Computed properties of V2NbTa2C5 (Immm)

The starting structure is that of TaC (Fm-3m), with 1/5 of the Ta replaced by Nb and 2/5 of the Ta replaced by V in one ordered arrangement.

Structure relaxed by PBE in the program Quantum ESPRESSO. Relaxed separately: the machine-learned potential PET-OMat-S.

Computing times, on virtual CPUs of a shared server
Method | k-points | One run
PBE (Quantum ESPRESSO) | 10×10×10 | 4.1 min on 16 CPUs
PET-OMat-S | n/a | under 1 s on 1 CPU
One run is the wall time to compute the 10-atom cell from scratch, at fixed geometry with those k-points, plus any analysis of its bands, orbitals and charges, which differs between methods.

The density of states is a broadened average over interpolated bands, and can be 20% or more from the value at the Fermi level itself. The formation energy's elemental references include diamond-cubic C.

data_V2NbTa2C5
_symmetry_space_group_name_H-M 'Immm'
_symmetry_Int_Tables_number 71
_cell_length_a 3.093
_cell_length_b 4.38
_cell_length_c 15.428
_cell_angle_alpha 90
_cell_angle_beta 90
_cell_angle_gamma 90
loop_
_atom_site_label
_atom_site_fract_x
_atom_site_fract_y
_atom_site_fract_z
C1 0 0.5 0.1964
C2 0.5 0 0.1005
C3 0 0.5 0
V1 0 0 0.4032
Nb1 0 0 0
Ta1 0 0 0.1988

At 0 K, PET-OMat-S finds it unstable, with imaginary vibration in a supercell of 80 atoms (down to 95i cm⁻¹).

Formation energy (eV/atom): PBE gives −0.547, PET-OMat-S gives −0.506
Volume per atom (Å³): PBE gives 10.45, PET-OMat-S gives 10.52
Bulk modulus (GPa): PET-OMat-S gives 292
Density of states at E_F (states/eV per atom): PBE gives 0.46

It has no band gap in PBE.